Relaxed structures: Si4CSn3

Hydrostatic pressure was applied to Si4CSn3. The atoms and the lattice relaxed at each pressure.

Si4CSn3 (Pm), relaxed in r2SCAN+rVV10 (VASP):
{"group": "Pm", "cell": {"a": 5.636, "b": 3.859, "c": 8.032, "beta": 90.62}, "sites": [["C", "1a", 0.7207, 0, 0.2155], ["Si", "1a", 0.5175, 0, 0.025], ["Si", "1a", 0.7675, 0, 0.78], ["Si", "1b", 0.0099, 0.5, 0.7828], ["Si", "1b", 0.2778, 0.5, 0.0039], ["Sn", "1a", 0.5601, 0, 0.4739], ["Sn", "1b", 0.2109, 0.5, 0.5017], ["Sn", "1b", 0.9356, 0.5, 0.2172]]}

Si4CSn3 (Pm), at 0.5 GPa, relaxed in r2SCAN (VASP):
{"group": "Pm", "cell": {"a": 5.637, "b": 3.86, "c": 8.025, "beta": 90.6}, "sites": [["C", "1a", 0.7208, 0, 0.2158], ["Si", "1a", 0.5176, 0, 0.025], ["Si", "1a", 0.7678, 0, 0.7799], ["Si", "1b", 0.01, 0.5, 0.7823], ["Si", "1b", 0.2775, 0.5, 0.0038], ["Sn", "1a", 0.5599, 0, 0.4743], ["Sn", "1b", 0.2108, 0.5, 0.5019], ["Sn", "1b", 0.9357, 0.5, 0.217]]}

Si4CSn3 (Pm), at 0.5 GPa, relaxed in PBEsol (VASP):
{"group": "Pm", "cell": {"a": 5.637, "b": 3.712, "c": 8.21, "beta": 90.66}, "sites": [["C", "1a", 0.72, 0, 0.214], ["Si", "1a", 0.521, 0, 0.0275], ["Si", "1a", 0.7575, 0, 0.7864], ["Si", "1b", 0.0085, 0.5, 0.7843], ["Si", "1b", 0.276, 0.5, 0.0008], ["Sn", "1a", 0.5829, 0, 0.4744], ["Sn", "1b", 0.1947, 0.5, 0.5023], ["Sn", "1b", 0.9393, 0.5, 0.2103]]}

Si4CSn3 (Pm), at 0.5 GPa, relaxed in r2SCAN+rVV10 (VASP):
{"group": "Pm", "cell": {"a": 5.624, "b": 3.851, "c": 8.018, "beta": 90.6}, "sites": [["C", "1a", 0.7208, 0, 0.2156], ["Si", "1a", 0.5175, 0, 0.025], ["Si", "1a", 0.7672, 0, 0.78], ["Si", "1b", 0.0099, 0.5, 0.7828], ["Si", "1b", 0.2779, 0.5, 0.0038], ["Sn", "1a", 0.5605, 0, 0.4741], ["Sn", "1b", 0.2107, 0.5, 0.5016], ["Sn", "1b", 0.9356, 0.5, 0.2171]]}

Si4CSn3 (Pm), at 1 GPa, relaxed in r2SCAN (VASP):
{"group": "Pm", "cell": {"a": 5.625, "b": 3.853, "c": 8.01, "beta": 90.59}, "sites": [["C", "1a", 0.7209, 0, 0.2159], ["Si", "1a", 0.5175, 0, 0.025], ["Si", "1a", 0.7676, 0, 0.7798], ["Si", "1b", 0.0099, 0.5, 0.7823], ["Si", "1b", 0.2776, 0.5, 0.0038], ["Sn", "1a", 0.5601, 0, 0.4744], ["Sn", "1b", 0.2107, 0.5, 0.5019], ["Sn", "1b", 0.9357, 0.5, 0.2169]]}

Si4CSn3 (Pm), at 1 GPa, relaxed in PBEsol (VASP):
{"group": "Pm", "cell": {"a": 5.623, "b": 3.703, "c": 8.199, "beta": 90.66}, "sites": [["C", "1a", 0.72, 0, 0.2143], ["Si", "1a", 0.521, 0, 0.0276], ["Si", "1a", 0.7568, 0, 0.7864], ["Si", "1b", 0.0084, 0.5, 0.784], ["Si", "1b", 0.2759, 0.5, 0.0005], ["Sn", "1a", 0.5834, 0, 0.4746], ["Sn", "1b", 0.1948, 0.5, 0.5023], ["Sn", "1b", 0.9396, 0.5, 0.2103]]}

Si4CSn3 (Pm), at 1 GPa, relaxed in r2SCAN+rVV10 (VASP):
{"group": "Pm", "cell": {"a": 5.612, "b": 3.842, "c": 8.005, "beta": 90.6}, "sites": [["C", "1a", 0.7209, 0, 0.2157], ["Si", "1a", 0.5175, 0, 0.0251], ["Si", "1a", 0.7669, 0, 0.78], ["Si", "1b", 0.0097, 0.5, 0.7828], ["Si", "1b", 0.2779, 0.5, 0.0037], ["Sn", "1a", 0.5608, 0, 0.4742], ["Sn", "1b", 0.2105, 0.5, 0.5016], ["Sn", "1b", 0.9357, 0.5, 0.217]]}

Si4CSn3 (Pm), at 2 GPa, relaxed in r2SCAN (VASP):
{"group": "Pm", "cell": {"a": 5.604, "b": 3.836, "c": 7.981, "beta": 90.57}, "sites": [["C", "1a", 0.7209, 0, 0.2161], ["Si", "1a", 0.5173, 0, 0.025], ["Si", "1a", 0.7671, 0, 0.7798], ["Si", "1b", 0.0098, 0.5, 0.7823], ["Si", "1b", 0.2776, 0.5, 0.0037], ["Sn", "1a", 0.5609, 0, 0.4747], ["Sn", "1b", 0.2107, 0.5, 0.5017], ["Sn", "1b", 0.9358, 0.5, 0.2167]]}

Si4CSn3 (Pm), at 2 GPa, relaxed in PBEsol (VASP):
{"group": "Pm", "cell": {"a": 5.597, "b": 3.685, "c": 8.175, "beta": 90.65}, "sites": [["C", "1a", 0.7199, 0, 0.215], ["Si", "1a", 0.5211, 0, 0.028], ["Si", "1a", 0.7557, 0, 0.7863], ["Si", "1b", 0.0083, 0.5, 0.7835], ["Si", "1b", 0.2757, 0.5, 0], ["Sn", "1a", 0.5843, 0, 0.4751], ["Sn", "1b", 0.1948, 0.5, 0.502], ["Sn", "1b", 0.9401, 0.5, 0.2101]]}

Si4CSn3 (Pm), at 2 GPa, relaxed in r2SCAN+rVV10 (VASP):
{"group": "Pm", "cell": {"a": 5.591, "b": 3.825, "c": 7.981, "beta": 90.57}, "sites": [["C", "1a", 0.721, 0, 0.2159], ["Si", "1a", 0.5175, 0, 0.0252], ["Si", "1a", 0.7662, 0, 0.7801], ["Si", "1b", 0.0096, 0.5, 0.7827], ["Si", "1b", 0.278, 0.5, 0.0034], ["Sn", "1a", 0.5616, 0, 0.4746], ["Sn", "1b", 0.2102, 0.5, 0.5014], ["Sn", "1b", 0.936, 0.5, 0.2167]]}
